Relaxed structures: Cd4Hg2Se3Te3

One point defect at a time was put into Cd4Hg2Se3Te3: Te-on-Se antisite (site 1 of 3); Cd vacancy (site 3 of 4); Te interstitial. The perfect cell has 36 atoms. Its lattice was held, and the atoms relaxed.

Cd4Hg2Se3Te3 (P3m1), relaxed in r2SCAN:
{"group": "P3m1", "cell": {"a": 4.494, "c": 21.988}, "sites": [["Cd", "1a", 0, 0, 0.5052], ["Cd", "1a", 0, 0, 0.9947], ["Cd", "1b", "1/3", "2/3", 0.6613], ["Cd", "1c", "2/3", "1/3", 0.8176], ["Hg", "1b", "1/3", "2/3", 0.1723], ["Hg", "1c", "2/3", "1/3", 0.3488], ["Se", "1a", 0, 0, 0.6264], ["Se", "1b", "1/3", "2/3", 0.7825], ["Se", "1c", "2/3", "1/3", 0.4705], ["Te", "1a", 0, 0, 0.1234], ["Te", "1b", "1/3", "2/3", 0.3004], ["Te", "1c", "2/3", "1/3", 0.9469]]}

Cd4Hg2Se3Te3 (P3m1), relaxed in PBEsol:
{"group": "P3m1", "cell": {"a": 4.453, "c": 21.8}, "sites": [["Cd", "1a", 0, 0, 0.0054], ["Cd", "1a", 0, 0, 0.4946], ["Cd", "1b", "1/3", "2/3", 0.1825], ["Cd", "1c", "2/3", "1/3", 0.3385], ["Hg", "1b", "1/3", "2/3", 0.651], ["Hg", "1c", "2/3", "1/3", 0.8278], ["Se", "1a", 0, 0, 0.3735], ["Se", "1b", "1/3", "2/3", 0.5297], ["Se", "1c", "2/3", "1/3", 0.2172], ["Te", "1a", 0, 0, 0.8769], ["Te", "1b", "1/3", "2/3", 0.053], ["Te", "1c", "2/3", "1/3", 0.7]]}

Cd4Hg2Se3Te3 (P3m1), relaxed in r2SCAN+D3(BJ):
{"group": "P3m1", "cell": {"a": 4.469, "c": 21.858}, "sites": [["Cd", "1a", 0, 0, 0.0053], ["Cd", "1a", 0, 0, 0.4949], ["Cd", "1b", "1/3", "2/3", 0.1826], ["Cd", "1c", "2/3", "1/3", 0.3388], ["Hg", "1b", "1/3", "2/3", 0.651], ["Hg", "1c", "2/3", "1/3", 0.8276], ["Se", "1a", 0, 0, 0.3735], ["Se", "1b", "1/3", "2/3", 0.5292], ["Se", "1c", "2/3", "1/3", 0.2175], ["Te", "1a", 0, 0, 0.8767], ["Te", "1b", "1/3", "2/3", 0.0533], ["Te", "1c", "2/3", "1/3", 0.6995]]}

A neutral Te-on-Se antisite (site 1 of 3) in Cd4Hg2Se3Te3 (P3m1), 36-atom cell, relaxed in r2SCAN:
{"group": "P31m", "cell": {"a": 7.785, "c": 21.988}, "sites": [["Cd", "1a", 0, 0, 0.8185], ["Cd", "2b", "1/3", "2/3", 0.8181], ["Cd", "3c", 0, 0.3334, 0.9943], ["Cd", "3c", 0, 0.3479, 0.5078], ["Cd", "3c", 0, 0.668, 0.6629], ["Hg", "1a", 0, 0, 0.342], ["Hg", "2b", "1/3", "2/3", 0.348], ["Hg", "3c", 0, 0.6631, 0.1706], ["Se", "2b", "1/3", "2/3", 0.47], ["Se", "3c", 0, 0.3355, 0.6287], ["Se", "3c", 0, 0.6671, 0.7838], ["Te", "1a", 0, 0, 0.4696], ["Te", "1a", 0, 0, 0.9472], ["Te", "2b", "1/3", "2/3", 0.947], ["Te", "3c", 0, 0.3309, 0.1224], ["Te", "3c", 0, 0.6633, 0.2984]]}

A neutral Te-on-Se antisite (site 1 of 3) in Cd4Hg2Se3Te3 (P3m1), 36-atom cell, relaxed in PBEsol:
{"group": "P31m", "cell": {"a": 7.713, "c": 21.8}, "sites": [["Cd", "1a", 0, 0, 0.1817], ["Cd", "2b", "1/3", "2/3", 0.1821], ["Cd", "3c", 0, 0.3334, 0.006], ["Cd", "3c", 0, 0.3477, 0.4918], ["Cd", "3c", 0, 0.668, 0.3369], ["Hg", "1a", 0, 0, 0.6576], ["Hg", "2b", "1/3", "2/3", 0.6515], ["Hg", "3c", 0, 0.6637, 0.8295], ["Se", "2b", "1/3", "2/3", 0.5302], ["Se", "3c", 0, 0.3353, 0.3712], ["Se", "3c", 0, 0.6671, 0.216], ["Te", "1a", 0, 0, 0.0529], ["Te", "1a", 0, 0, 0.5304], ["Te", "2b", "1/3", "2/3", 0.053], ["Te", "3c", 0, 0.3312, 0.8779], ["Te", "3c", 0, 0.6632, 0.702]]}

A neutral Te-on-Se antisite (site 1 of 3) in Cd4Hg2Se3Te3 (P3m1), 36-atom cell, relaxed in r2SCAN+D3(BJ):
{"group": "P31m", "cell": {"a": 7.74, "c": 21.858}, "sites": [["Cd", "1a", 0, 0, 0.1817], ["Cd", "2b", "1/3", "2/3", 0.1822], ["Cd", "3c", 0, 0.3335, 0.0058], ["Cd", "3c", 0, 0.3478, 0.4921], ["Cd", "3c", 0, 0.6682, 0.3372], ["Hg", "1a", 0, 0, 0.658], ["Hg", "2b", "1/3", "2/3", 0.6516], ["Hg", "3c", 0, 0.6629, 0.8293], ["Se", "2b", "1/3", "2/3", 0.5298], ["Se", "3c", 0, 0.3355, 0.3711], ["Se", "3c", 0, 0.6671, 0.2162], ["Te", "1a", 0, 0, 0.0531], ["Te", "1a", 0, 0, 0.5303], ["Te", "2b", "1/3", "2/3", 0.0533], ["Te", "3c", 0, 0.3307, 0.8777], ["Te", "3c", 0, 0.6631, 0.7016]]}

A neutral Cd vacancy (site 3 of 4) in Cd4Hg2Se3Te3 (P3m1), 36-atom cell, relaxed in r2SCAN:
{"group": "P31m", "cell": {"a": 7.785, "c": 21.988}, "sites": [["Cd", "2b", "1/3", "2/3", 0.6578], ["Cd", "3c", 0, 0.3244, 0.8106], ["Cd", "3c", 0, 0.6665, 0.5128], ["Cd", "3c", 0, 0.6667, 0.9916], ["Hg", "1a", 0, 0, 0.1727], ["Hg", "2b", "1/3", "2/3", 0.173], ["Hg", "3c", 0, 0.3331, 0.353], ["Se", "1a", 0, 0, 0.7749], ["Se", "2b", "1/3", "2/3", 0.7825], ["Se", "3c", 0, 0.3328, 0.4721], ["Se", "3c", 0, 0.6672, 0.6308], ["Te", "1a", 0, 0, 0.3004], ["Te", "2b", "1/3", "2/3", 0.3007], ["Te", "3c", 0, 0.3329, 0.9445], ["Te", "3c", 0, 0.6664, 0.1222]]}

A neutral Cd vacancy (site 3 of 4) in Cd4Hg2Se3Te3 (P3m1), 36-atom cell, relaxed in PBEsol:
{"group": "P31m", "cell": {"a": 7.713, "c": 21.8}, "sites": [["Cd", "2b", "1/3", "2/3", 0.3423], ["Cd", "3c", 0, 0.3224, 0.1893], ["Cd", "3c", 0, 0.6656, 0.4867], ["Cd", "3c", 0, 0.6667, 0.0084], ["Hg", "1a", 0, 0, 0.8275], ["Hg", "2b", "1/3", "2/3", 0.8272], ["Hg", "3c", 0, 0.3331, 0.647], ["Se", "1a", 0, 0, 0.2284], ["Se", "2b", "1/3", "2/3", 0.2174], ["Se", "3c", 0, 0.3325, 0.5275], ["Se", "3c", 0, 0.6703, 0.3683], ["Te", "1a", 0, 0, 0.6996], ["Te", "2b", "1/3", "2/3", 0.6994], ["Te", "3c", 0, 0.3328, 0.0559], ["Te", "3c", 0, 0.6664, 0.8781]]}

A neutral Cd vacancy (site 3 of 4) in Cd4Hg2Se3Te3 (P3m1), 36-atom cell, relaxed in r2SCAN+D3(BJ):
{"group": "P31m", "cell": {"a": 7.74, "c": 21.858}, "sites": [["Cd", "2b", "1/3", "2/3", 0.3423], ["Cd", "3c", 0, 0.3228, 0.1903], ["Cd", "3c", 0, 0.6665, 0.0088], ["Cd", "3c", 0, 0.6674, 0.4863], ["Hg", "1a", 0, 0, 0.8272], ["Hg", "2b", "1/3", "2/3", 0.827], ["Hg", "3c", 0, 0.3333, 0.6465], ["Se", "1a", 0, 0, 0.2282], ["Se", "2b", "1/3", "2/3", 0.2174], ["Se", "3c", 0, 0.3335, 0.5271], ["Se", "3c", 0, 0.672, 0.3679], ["Te", "1a", 0, 0, 0.6994], ["Te", "2b", "1/3", "2/3", 0.6993], ["Te", "3c", 0, 0.3327, 0.0564], ["Te", "3c", 0, 0.6665, 0.8783]]}

A neutral Te interstitial in Cd4Hg2Se3Te3 (P3m1), 36-atom cell, relaxed in r2SCAN:
37
Lattice="6.7417 -3.8923 0 0 -7.7846 0 0 0 -21.9877" pbc="T T T"
Cd 2.711 -2.609 -21.399
Te 3.207 -7.618 -20.549
Te 6.535 -4.441 -19.434
Te 2.227 -4.142 -19.08
Hg 6.637 -9.558 -18.845
Te 4.333 -8.176 -18.094
Hg 4.587 -5.239 -17.675
Hg 1.626 -1.809 -17.641
Te 6.593 -9.111 -15.508
Te 4.313 -5.181 -14.953
Te 1.92 -1.382 -14.948
Hg 4.411 -10.217 -14.256
Hg 1.929 -6.451 -14.205
Hg 6.431 -6.79 -14.03
Se 4.451 -2.617 -11.57
Se 2.186 -6.523 -11.544
Se 6.681 -6.558 -11.423
Cd 6.681 -3.918 -10.858
Cd 4.406 -7.843 -10.801
Cd 2.237 -3.94 -10.83
Se 0.067 -7.799 -8.215
Se 4.541 -7.806 -8.175
Se 2.325 -3.925 -8.184
Cd 2.3 -9.111 -7.508
Cd 0.058 -5.205 -7.504
Cd 4.586 -5.21 -7.489
Se 2.442 -9.104 -4.871
Se 4.729 -5.257 -4.856
Se 0.142 -5.233 -4.867
Cd 2.425 -6.522 -4.161
Cd 0.25 -2.661 -4.137
Cd 4.645 -2.682 -4.147
Te 2.579 -5.819 -1.475
Te 4.785 -10.191 -1.336
Te 0.551 -2.426 -1.295
Cd 0.49 -7.488 -0.857
Cd 4.828 -7.408 -0.853

A neutral Te interstitial in Cd4Hg2Se3Te3 (P3m1), 36-atom cell, relaxed in PBEsol:
37
Lattice="6.6795 -3.8564 0 0 -7.7128 0 0 0 -21.7998" pbc="T T T"
Cd 2.706 -2.559 -21.207
Te 3.167 -7.501 -20.385
Te 6.531 -4.417 -19.319
Te 2.2 -4.138 -18.953
Hg 6.546 -9.504 -18.625
Te 4.287 -8.099 -17.904
Hg 4.52 -5.196 -17.625
Hg 1.667 -1.802 -17.53
Te 6.529 -9.007 -15.415
Te 4.264 -5.105 -14.901
Te 1.902 -1.358 -14.849
Hg 4.378 -10.121 -14.131
Hg 1.923 -6.382 -14.103
Hg 6.351 -6.682 -13.949
Se 2.158 -6.464 -11.468
Se 4.402 -2.595 -11.483
Se 6.608 -6.499 -11.357
Cd 6.613 -3.887 -10.764
Cd 4.358 -7.769 -10.71
Cd 2.201 -3.904 -10.741
Se 0.058 -7.733 -8.141
Se 4.5 -7.734 -8.104
Se 2.294 -3.887 -8.115
Cd 2.277 -9.023 -7.432
Cd 0.055 -5.164 -7.422
Cd 4.529 -5.162 -7.406
Se 2.416 -9.031 -4.813
Se 0.14 -5.2 -4.801
Se 4.659 -5.222 -4.789
Cd 2.386 -6.488 -4.069
Cd 4.6 -2.668 -4.086
Cd 0.23 -2.64 -4.101
Te 2.563 -5.74 -1.405
Te 4.766 -10.099 -1.299
Te 0.582 -2.411 -1.29
Cd 4.813 -7.336 -0.841
Cd 0.505 -7.433 -0.729

A neutral Te interstitial in Cd4Hg2Se3Te3 (P3m1), 36-atom cell, relaxed in r2SCAN+D3(BJ):
37
Lattice="6.703 -3.87 0 0 -7.74 0 0 0 -21.8576" pbc="T T T"
Cd 2.725 -2.639 -21.276
Te 3.161 -7.582 -20.42
Te 6.434 -4.461 -19.376
Te 2.178 -4.145 -18.967
Hg 6.554 -9.538 -18.803
Te 4.279 -8.164 -17.97
Hg 4.522 -5.237 -17.566
Hg 1.548 -1.805 -17.555
Te 6.569 -9.058 -15.466
Te 4.304 -5.147 -14.852
Te 1.879 -1.37 -14.871
Hg 4.376 -10.127 -14.221
Hg 1.922 -6.404 -14.131
Hg 6.39 -6.792 -13.927
Se 2.174 -6.482 -11.48
Se 4.429 -2.594 -11.535
Se 6.645 -6.523 -11.34
Cd 2.24 -3.912 -10.771
Cd 6.638 -3.889 -10.808
Cd 4.375 -7.803 -10.735
Se 0.073 -7.751 -8.172
Se 4.521 -7.759 -8.119
Se 2.321 -3.896 -8.133
Cd 2.289 -9.053 -7.452
Cd 0.066 -5.173 -7.46
Cd 4.567 -5.175 -7.44
Se 2.444 -9.052 -4.825
Se 0.156 -5.209 -4.831
Se 4.717 -5.231 -4.816
Cd 4.635 -10.413 -4.103
Cd 2.425 -6.486 -4.116
Cd 0.261 -2.653 -4.099
Te 2.591 -5.725 -1.451
Te 4.797 -10.097 -1.308
Te 0.571 -2.382 -1.278
Cd 0.531 -7.411 -0.795
Cd 4.818 -7.32 -0.811
